Relaxed structures: Pb3Cd2Te5

Films of Pb3Cd2Te5 with (100) faces were cut to different thicknesses. Each has the bulk's composition, and bare surfaces. Indices refer to the conventional cell of the ordered crystal (C2/m). On the cubic axes of the simpler crystal in which Cd and Pb aren't told apart, (100) is of the type {211}. The in-plane lattice was held at the bulk's, and all atoms relaxed.

Pb3Cd2Te5 (C2/m), relaxed in PBE (CP2K):
{"group": "C2/m", "cell": {"a": 14.966, "b": 4.535, "c": 11.066, "beta": 119.0}, "sites": [["Cd", "4i", 0.1955, 0.5, 0.2978], ["Pb", "2d", 0, 0.5, 0.5], ["Pb", "4i", 0.0992, 0, 0.8939], ["Te", "2b", 0, 0.5, 0], ["Te", "4i", 0.112, 0, 0.4045], ["Te", "4i", 0.2096, 0.5, 0.7941]]}

The (100) surface of Pb3Cd2Te5 (C2/m), 6.4 Å film, relaxed in PBEsol (GPAW):
10
Lattice="10.7818 0 0 0 4.4297 0 0 0 18.3961" pbc="T T F"
Te 10.55 0 6.546
Te 7.346 2.215 7.403
Cd 5.747 0 7.666
Pb 1.258 2.215 7.921
Te 3.53 0 9.198
Pb 8.921 0 9.198
Pb 5.803 2.215 10.475
Cd 1.313 0 10.73
Te 10.496 2.215 10.993
Te 7.293 0 11.85

The (100) surface of Pb3Cd2Te5 (C2/m), 6.4 Å film, relaxed in PBE (CP2K):
10
Lattice="11.0654 0 0 0 4.5354 0 0 0 18.3961" pbc="T T F"
Te 10.855 0 6.524
Te 7.499 2.268 7.343
Cd 5.847 0 7.542
Pb 1.294 2.268 7.901
Te 3.623 0 9.198
Pb 9.156 0 9.198
Pb 5.953 2.268 10.495
Cd 1.4 0 10.854
Te 10.813 2.268 11.053
Te 7.456 0 11.872

The (100) surface of Pb3Cd2Te5 (C2/m), 12.8 Å film, relaxed in PBEsol (GPAW):
20
Lattice="10.7818 0 0 0 4.4297 0 0 0 24.801" pbc="T T F"
Te 10.574 0 6.432
Te 7.392 2.215 7.35
Pb 1.407 2.215 7.677
Cd 5.838 0 7.851
Pb 9.144 0 9.049
Te 3.449 0 9.173
Pb 5.156 2.215 10.512
Te 0.183 2.215 10.579
Te 7.255 0 11.826
Cd 1.682 0 12.033
Cd 8.909 2.215 12.768
Te 3.335 2.215 12.975
Te 10.408 0 14.222
Pb 5.434 0 14.289
Te 7.142 2.215 15.628
Pb 1.447 2.215 15.752
Cd 4.753 2.215 16.95
Pb 9.184 0 17.124
Te 3.199 0 17.451
Te 0.017 2.215 18.369

The (100) surface of Pb3Cd2Te5 (C2/m), 12.8 Å film, relaxed in PBE (CP2K):
20
Lattice="11.0654 0 0 0 4.5354 0 0 0 24.801" pbc="T T F"
Te 10.961 0 6.301
Te 7.616 2.268 7.058
Cd 6.031 0 7.592
Pb 1.491 2.268 7.593
Pb 9.395 0 8.882
Te 3.655 0 9.059
Te 0.153 2.268 10.501
Pb 5.276 2.268 10.494
Te 7.47 0 11.851
Cd 1.712 0 12.005
Cd 9.158 2.268 12.796
Te 3.399 2.268 12.95
Pb 5.593 0 14.307
Te 10.717 0 14.3
Te 7.214 2.268 15.742
Pb 1.474 2.268 15.919
Pb 9.378 0 17.208
Cd 4.838 2.268 17.209
Te 3.254 0 17.743
Te 10.974 2.268 18.5

The (100) surface of Pb3Cd2Te5 (C2/m), 19.2 Å film, relaxed in PBEsol (GPAW):
30
Lattice="10.7818 0 0 0 4.4297 0 0 0 31.2059" pbc="T T F"
Te 10.599 0 6.456
Te 7.362 2.215 7.319
Pb 1.422 2.215 7.727
Cd 5.801 0 7.772
Pb 9.113 0 9.045
Te 3.488 0 9.224
Pb 5.314 2.215 10.46
Te 0.098 2.215 10.554
Cd 1.624 0 11.858
Te 7.306 0 11.875
Te 3.367 2.215 12.896
Cd 8.845 2.215 13.062
Te 10.596 0 14.165
Pb 5.304 0 14.254
Pb 1.67 2.215 15.603
Te 7.061 2.215 15.603
Te 3.525 0 17.041
Pb 8.817 0 16.952
Cd 5.276 2.215 18.144
Te 10.754 2.215 18.31
Cd 1.715 0 19.347
Te 6.815 0 19.331
Te 3.241 2.215 20.652
Pb 8.807 2.215 20.746
Te 10.633 0 21.982
Pb 5.008 0 22.161
Cd 8.32 0 23.434
Pb 1.918 2.215 23.479
Te 6.759 2.215 23.887
Te 3.522 0 24.75

The (100) surface of Pb3Cd2Te5 (C2/m), 19.2 Å film, relaxed in PBE (CP2K):
30
Lattice="11.0654 0 0 0 4.5354 0 0 0 31.2059" pbc="T T F"
Te 10.983 0 6.233
Te 7.572 2.268 6.975
Cd 5.98 0 7.468
Pb 1.512 2.268 7.547
Pb 9.38 0 8.788
Te 3.675 0 9.045
Te 0.1 2.268 10.381
Pb 5.427 2.268 10.357
Cd 1.618 0 11.783
Te 7.514 0 11.78
Te 3.457 2.268 12.822
Cd 9.057 2.268 13.011
Pb 5.48 0 14.183
Te 10.881 0 14.151
Pb 1.714 2.268 15.603
Te 7.246 2.268 15.603
Pb 9.013 0 17.023
Te 3.612 0 17.055
Cd 5.436 2.268 18.195
Te 11.035 2.268 18.384
Cd 1.81 0 19.423
Te 6.979 0 19.426
Te 3.327 2.268 20.825
Pb 9.065 2.268 20.849
Te 10.817 0 22.161
Pb 5.113 0 22.418
Cd 8.512 0 23.738
Pb 1.915 2.268 23.659
Te 6.921 2.268 24.231
Te 3.51 0 24.973
